Relaxed structures: Y3RhIn2Al3

Films of Y3RhIn2Al3 with (10-10) faces were cut to different thicknesses. Each has the bulk's composition, and bare surfaces. Indices refer to the conventional cell of the ordered crystal (P-62m). The in-plane lattice was held at the bulk's, and all atoms relaxed.

Y3RhIn2Al3 (P-62m), relaxed in PBEsol:
{"group": "P-62m", "cell": {"a": 7.12, "c": 4.355}, "sites": [["Al", "3g", 0, 0.7776, 0.5], ["In", "2d", "1/3", "2/3", 0.5], ["Rh", "1a", 0, 0, 0], ["Y", "3f", 0, 0.3998, 0]]}

Y3RhIn2Al3 (P-62m), relaxed in r2SCAN+SOC:
{"group": "P-62m", "cell": {"a": 7.171, "c": 4.406}, "sites": [["Al", "3g", 0, 0.7792, 0.5], ["In", "2d", "1/3", "2/3", 0.5], ["Rh", "1a", 0, 0, 0], ["Y", "3f", 0, 0.3993, 0]]}

The (10-10) surface of Y3RhIn2Al3 (P-62m), 6.2 Å film, relaxed in r2SCAN:
9
Lattice="7.1723 0 0 0 4.4065 0 0 0 17.931" pbc="T T F"
Y 4.853 0 6.568
In 0.048 2.203 6.695
Al 2.811 2.203 7.643
Y 0.749 0 8.966
Rh 3.691 0 8.966
Al 5.238 2.203 8.966
Al 2.811 2.203 10.288
In 0.048 2.203 11.236
Y 4.853 0 11.363

The (10-10) surface of Y3RhIn2Al3 (P-62m), 6.2 Å film, relaxed in PBEsol:
9
Lattice="7.1204 0 0 0 4.3553 0 0 0 17.931" pbc="T T F"
Y 4.819 0 6.582
In 0.051 2.178 6.694
Al 2.779 2.178 7.647
Y 0.723 0 8.966
Rh 3.671 0 8.966
Al 5.229 2.178 8.966
Al 2.779 2.178 10.284
In 0.051 2.178 11.237
Y 4.819 0 11.349

The (10-10) surface of Y3RhIn2Al3 (P-62m), 6.2 Å film, relaxed in r2SCAN+SOC:
9
Lattice="7.1712 0 0 0 4.4055 0 0 0 17.931" pbc="T T F"
Y 4.853 0 6.567
In 0.047 2.203 6.698
Al 2.81 2.203 7.643
Y 0.747 0 8.966
Rh 3.691 0 8.966
Al 5.239 2.203 8.966
Al 2.81 2.203 10.288
In 0.047 2.203 11.233
Y 4.853 0 11.364

The (10-10) surface of Y3RhIn2Al3 (P-62m), 12.3 Å film, relaxed in r2SCAN:
18
Lattice="7.1723 0 0 0 4.4065 0 0 0 24.0978" pbc="T T F"
Y 4.815 0 6.627
In 0.012 2.203 6.616
Al 2.774 2.203 7.693
Y 0.724 0 8.832
Al 5.206 2.203 8.95
Rh 3.607 0 9.073
Al 2.83 2.203 10.366
In 0.045 2.203 10.978
Y 5.091 0 11.482
Y 1.505 0 12.616
In 3.632 2.203 13.12
Al 6.416 2.203 13.731
Rh 0.021 0 15.025
Al 1.62 2.203 15.148
Y 4.31 0 15.266
Al 6.36 2.203 16.404
Y 1.228 0 17.471
In 3.598 2.203 17.481

The (10-10) surface of Y3RhIn2Al3 (P-62m), 12.3 Å film, relaxed in PBEsol:
18
Lattice="7.1204 0 0 0 4.3553 0 0 0 24.0978" pbc="T T F"
Y 4.781 0 6.667
In 0.014 2.178 6.654
Al 2.747 2.178 7.711
Y 0.712 0 8.852
Al 5.181 2.178 8.972
Rh 3.581 0 9.098
Al 2.803 2.178 10.39
In 0.046 2.178 10.983
Y 5.056 0 11.494
Y 1.496 0 12.604
In 3.606 2.178 13.115
Al 6.363 2.178 13.708
Rh 0.021 0 15
Al 1.621 2.178 15.126
Y 4.272 0 15.245
Al 6.308 2.178 16.387
Y 1.221 0 17.431
In 3.574 2.178 17.443

The (10-10) surface of Y3RhIn2Al3 (P-62m), 12.3 Å film, relaxed in r2SCAN+SOC:
18
Lattice="7.1712 0 0 0 4.4055 0 0 0 24.0978" pbc="T T F"
Y 4.815 0 6.626
In 0.011 2.203 6.621
Al 2.772 2.203 7.693
Y 0.723 0 8.833
Al 5.205 2.203 8.951
Rh 3.608 0 9.072
Al 2.829 2.203 10.367
In 0.046 2.203 10.978
Y 5.091 0 11.482
Y 1.505 0 12.615
In 3.631 2.203 13.119
Al 6.415 2.203 13.731
Rh 0.022 0 15.026
Al 1.619 2.203 15.146
Y 4.308 0 15.264
Al 6.358 2.203 16.404
Y 1.229 0 17.472
In 3.596 2.203 17.477

The (10-10) surface of Y3RhIn2Al3 (P-62m), 18.5 Å film, relaxed in r2SCAN:
27
Lattice="7.1723 0 0 0 4.4065 0 0 0 30.2645" pbc="T T F"
Y 4.809 0 6.596
In 0.005 2.203 6.604
Al 2.77 2.203 7.653
Y 0.713 0 8.827
Al 5.197 2.203 8.929
Rh 3.592 0 9.042
Al 2.81 2.203 10.331
In 0.032 2.203 10.974
Y 5.075 0 11.449
Y 1.452 0 12.647
In 3.605 2.203 13.076
Al 6.403 2.203 13.756
Rh 0.028 0 15.132
Y 4.345 0 15.132
Al 1.595 2.203 15.132
Al 6.403 2.203 16.508
In 3.605 2.203 17.188
Y 1.452 0 17.617
Y 5.075 0 18.815
In 0.032 2.203 19.29
Al 2.81 2.203 19.934
Rh 3.592 0 21.223
Al 5.197 2.203 21.336
Y 0.713 0 21.438
Al 2.77 2.203 22.612
Y 4.809 0 23.668
In 0.005 2.203 23.661

The (10-10) surface of Y3RhIn2Al3 (P-62m), 18.5 Å film, relaxed in PBEsol:
27
Lattice="7.1204 0 0 0 4.3553 0 0 0 30.2645" pbc="T T F"
Y 4.779 0 6.662
In 0.01 2.178 6.663
Al 2.745 2.178 7.694
Y 0.701 0 8.869
Al 5.174 2.178 8.973
Rh 3.564 0 9.092
Al 2.781 2.178 10.377
In 0.031 2.178 11.002
Y 5.039 0 11.482
Y 1.444 0 12.658
In 3.579 2.178 13.092
Al 6.352 2.178 13.757
Rh 0.027 0 15.132
Y 4.304 0 15.132
Al 1.597 2.178 15.132
Al 6.352 2.178 16.508
In 3.579 2.178 17.173
Y 1.444 0 17.606
Y 5.039 0 18.782
In 0.031 2.178 19.262
Al 2.781 2.178 19.888
Rh 3.564 0 21.173
Al 5.174 2.178 21.291
Y 0.701 0 21.395
Al 2.745 2.178 22.57
Y 4.779 0 23.602
In 0.01 2.178 23.602

The (10-10) surface of Y3RhIn2Al3 (P-62m), 18.5 Å film, relaxed in r2SCAN+SOC:
27
Lattice="7.1712 0 0 0 4.4055 0 0 0 30.2645" pbc="T T F"
Y 4.81 0 6.595
In 0.005 2.203 6.607
Al 2.769 2.203 7.653
Y 0.712 0 8.828
Al 5.197 2.203 8.929
Rh 3.592 0 9.041
Al 2.809 2.203 10.331
In 0.032 2.203 10.975
Y 5.074 0 11.45
Y 1.452 0 12.647
In 3.604 2.203 13.076
Al 6.402 2.203 13.756
Rh 0.028 0 15.132
Y 4.342 0 15.132
Al 1.595 2.203 15.132
Al 6.402 2.203 16.508
In 3.604 2.203 17.188
Y 1.452 0 17.618
Y 5.074 0 18.815
In 0.032 2.203 19.29
Al 2.809 2.203 19.934
Rh 3.592 0 21.224
Al 5.197 2.203 21.335
Y 0.712 0 21.437
Al 2.769 2.203 22.612
Y 4.81 0 23.669
In 0.005 2.203 23.657
